Crystal record: TlAuBi2 (P4/mmm)

This crystal was built from TlInBi2 (P-4m2; itself made from InBi by substitution) by replacing In by Au.

Method
Quantum ESPRESSO relaxed the cell in PBE, with GBRV 1.5 ultrasoft PBE pseudopotentials, cutoffs of 50 Ry for the orbitals and 400 Ry for the density, and Gaussian smearing of 0.1 eV. That geometry also served for all-electron PBE+SOC (Elk). A copy was also relaxed with the machine-learned potential PET-OMAD-S.

Computing times, on virtual CPUs of a shared server
Method | k-points | One run
PBE (Quantum ESPRESSO) | 8×8×8 | 2.8 min on 2 CPUs
PBE+SOC (Elk) | 8×8×8 | not given
rSCAN (GPAW) | 8×8×8 | not given
PET-OMAD-S | n/a | under 1 s on 1 CPU
One run is the wall time to compute the 4-atom cell from scratch, at fixed geometry with those k-points, plus any analysis of its bands, orbitals and charges, which differs between methods.

A machine-learned potential finds that this structure, once disturbed, distorts and gains at least 114 meV per atom. The density of states is a broadened average over interpolated bands, and can be 20% or more from the value at the Fermi level itself. The Fermi velocity is from interpolated bands, which at times puts it 10 to 20% too low. A review of the runs doubts the density of states and mean Fermi velocity, as the k-mesh, or the interpolation on it, may be too coarse.

Structure
The crystal is tetragonal (P4/mmm). Its primitive cell in POSCAR format:
TlAuBi2
1.0
4.8575 0 0
0 4.8575 0
0 0 4.7047
Au Tl Bi
1 1 2
Direct
0 0 0
0.5 0.5 0
0.5 0 0.5
0 0.5 0.5

Properties
Method | Formation energy (eV/atom) | Volume per atom (Å³) | Density of states at E_F (states/eV per atom) | Mean Fermi velocity (10⁵ m/s)
PBE | 0.116 | 27.75 | 0.54 | 7.9
PBE+SOC | n/a | n/a | 0.49 | 6.8
PET-OMAD-S | 0.101 | 26.01 | n/a | n/a

It has no band gap in PBE. With 11×11×10 k-points in place of 8×8×8, PBE gives a mean Fermi velocity of 8.6 × 10⁵ m/s.

Stability
At 0 K, PET-OMAD-S finds almost no stiffness against one strain. In PBE it is unstable against its elements.